CsPbAlCl6 (P312)

This crystal was modelled from CsPbInCl6 (P312) by replacing In by Al.

How was it computed?
r2SCAN: meta-GGA DFT (our DFT code), gave the structure
HSE06: hybrid DFT (VASP), at the r2SCAN geometry
PBEsol: plane-wave DFT (our DFT code), relaxed for itself

Computing times, on virtual CPUs of a shared AMD EPYC server
Method | k-points | One run
r2SCAN (our DFT code) | 4×4×4 | 47 s on 1 CPU
PBEsol (our DFT code) | 4×4×4 | 29 s on 1 CPU
mBJ (VASP) | 4×4×4 | not given
TASK (VASP) | 4×4×4 | not given
DD-r2SCANH (VASP) | 2×2×2 | not given
HSE06 (VASP) | 2×2×2 | not given
HSE06+BSE (VASP) | 5×5×4 | not given
One run is the wall time to compute the 9-atom cell from scratch, at fixed geometry with those k-points, plus any analysis of its bands, orbitals and charges, which differs between methods. One run of DD-r2SCANH (VASP) leaves out the run for its permittivity. The time of a method with +BSE in its name includes its semilocal bands and screening, but not the run whose gap it borrows.

Spin-orbit coupling is left out of the properties listed below, though the crystal holds Pb.

Where are the atoms?
data_CsPbAlCl6
_symmetry_space_group_name_H-M 'P312'
_symmetry_Int_Tables_number 149
_cell_length_a 6.979
_cell_length_b 6.979
_cell_length_c 7.435
_cell_angle_alpha 90
_cell_angle_beta 90
_cell_angle_gamma 120
loop_
_atom_site_label
_atom_site_fract_x
_atom_site_fract_y
_atom_site_fract_z
Cl1 0.6604 0.0586 0.3145
Al1 0.6667 0.3333 0.5
Cs1 0 0 0
Pb1 0.3333 0.6667 0.5

What does the calculation predict?
Band gap (eV): r2SCAN gives 4.44, HSE06 gives 5.02, PBEsol gives 3.94
Formation energy (eV/atom): r2SCAN gives −1.766, PBEsol gives −1.582
Volume per atom (Å³): r2SCAN gives 34.85, PBEsol gives 33.82
Bulk modulus (GPa): PBEsol gives 15
Harmonic-mean electron mass (m_e): r2SCAN gives 1.298, PBEsol gives 1.184

In r2SCAN the gap is indirect; the valence edge is mainly Cl p; the conduction edge is mainly Pb p. TASK in the program VASP disagrees on the harmonic-mean electron mass, giving 2.028 m_e. The hybrid DD-r2SCANH in the program VASP disagrees on the band gap, giving 6.79 eV. TASK in the program GPAW has no result, as it didn't converge within the allowed steps. Excitons were added by the Bethe-Salpeter equation (HSE06+BSE, in VASP), on PBEsol bands moved rigidly to the gap of HSE06. In tests, such excitons' binding energies lay up to 35% above those of published calculations. The ions are held still. In a polar crystal their screening weakens the real binding, at times severalfold if it is well under 1 eV. The equation's k-mesh and limited bands can put its refractive index 5% off, or 10% near the absorption edge. HSE06's gap is often 1 to 3 eV too narrow in a wide-gap crystal, and about 1 eV in a thin film, which puts the excitons too low by as much, and an index up to 15% too high. In HSE06+BSE, the lowest direct exciton's binding energy is 1.17 eV, the lowest bright exciton's energy is 3.99 eV and the mean refractive index at 589 nm is 1.88. The binding energy counts from the smallest direct gap, and that exciton is bright.

What is known of its stability?
At 0 K, r2SCAN finds it unstable, with imaginary vibration at the zone centre (down to 36i cm⁻¹).